Relaxed structures: GaBi5

In GaBi5 at 6 GPa, every Bi atom was replaced by P or Sb. Each began in the structure of GaBi5, and the atoms and the lattice relaxed at 6 GPa within its symmetry.

GaBi5 (C2/c), at 6 GPa, relaxed in r2SCAN+rVV10 (VASP):
{"group": "C2/c", "cell": {"a": 10.101, "b": 12.484, "c": 6.392, "beta": 124.06}, "sites": [["Bi", "4e", 0, 0.148, 0.25], ["Bi", "8f", 0.1598, 0.4027, 0.2433], ["Bi", "8f", 0.1944, 0.352, 0.7947], ["Ga", "4e", 0, 0.0792, 0.75]]}

GaBi5 (C2/c), at 6 GPa, relaxed in LDA (SIESTA):
{"group": "C2/c", "cell": {"a": 9.689, "b": 12.235, "c": 6.229, "beta": 120.51}, "sites": [["Bi", "4e", 0, 0.1479, 0.25], ["Bi", "8f", 0.1703, 0.3298, 0.7524], ["Bi", "8f", 0.1704, 0.4147, 0.2486], ["Ga", "4e", 0, 0.0922, 0.75]]}

GaP5 (C2/c), at 6 GPa, relaxed in rev-vdW-DF2 (VASP):
{"group": "C2/c", "cell": {"a": 7.779, "b": 10.266, "c": 4.953, "beta": 107.54}, "sites": [["Ga", "4e", 0, 0.1115, 0.25], ["P", "4e", 0, 0.1312, 0.75], ["P", "8f", 0.1637, 0.3876, 0.6153], ["P", "8f", 0.1701, 0.3958, 0.0701]]}

GaP5 (C2/c), at 6 GPa, relaxed in LDA (SIESTA):
{"group": "C2/c", "cell": {"a": 7.566, "b": 10.078, "c": 4.86, "beta": 108.51}, "sites": [["Ga", "4e", 0, 0.1084, 0.25], ["P", "4e", 0, 0.1371, 0.75], ["P", "8f", 0.1587, 0.3851, 0.5862], ["P", "8f", 0.1653, 0.3937, 0.0805]]}

GaSb5 (C2/c), at 6 GPa, relaxed in rev-vdW-DF2 (VASP):
{"group": "C2/c", "cell": {"a": 9.816, "b": 11.551, "c": 6.089, "beta": 120.34}, "sites": [["Ga", "4e", 0, 0.111, 0.75], ["Sb", "4e", 0, 0.1336, 0.25], ["Sb", "8f", 0.1657, 0.3879, 0.2924], ["Sb", "8f", 0.1726, 0.3597, 0.8026]]}

GaSb5 (C2/c), at 6 GPa, relaxed in LDA (SIESTA):
{"group": "C2/c", "cell": {"a": 9.747, "b": 11.357, "c": 6.098, "beta": 121.66}, "sites": [["Ga", "4e", 0, 0.1203, 0.75], ["Sb", "4e", 0, 0.1254, 0.25], ["Sb", "8f", 0.1623, 0.3841, 0.2742], ["Sb", "8f", 0.1749, 0.3611, 0.7902]]}
